SnHgS2 (P4mm)

SnHgS2 was built from SnZnS2 (P4mm; itself made from SnO by substitution) by replacing Zn by Hg.

How was it computed?
The geometry is from rev-vdW-DF2 (VASP, 450 eV cutoff) under symmetry constraints.

Computing times, on virtual CPUs of a shared server
Method | k-points | One run
rev-vdW-DF2 (VASP) | 8×8×10 | not given
r2SCAN (GPAW) | 8×8×10 | 3.8 min on 2 CPUs
One run is the wall time to compute the 4-atom cell from scratch, at fixed geometry with those k-points, plus any analysis of its bands, orbitals and charges, which differs between methods.

A machine-learned potential finds that this structure, once disturbed, distorts and gains at least 87 meV per atom. The density of states is a broadened average over interpolated bands, and can be 20% or more from the value at the Fermi level itself. The formation energy's elemental references include the S8 molecule. The Fermi velocity is from interpolated bands, which at times puts it 10 to 20% too low.

Where are the atoms?
The crystal is tetragonal, P4mm (No. 99), with a = 5.113 Å, c = 3.807 Å. Its sites are S 2c (0, 1/2, 0.924); Hg 1b (1/2, 1/2, 0.884); Sn 1a (0, 0, 0.268).

What does the calculation predict?
Property | rev-vdW-DF2
Formation energy (eV/atom) | −0.184
Volume per atom (Å³) | 24.88
Density of states at E_F (states/eV per atom) | 0.19
Mean Fermi velocity (10⁵ m/s) | 8.6

It has no band gap in rev-vdW-DF2.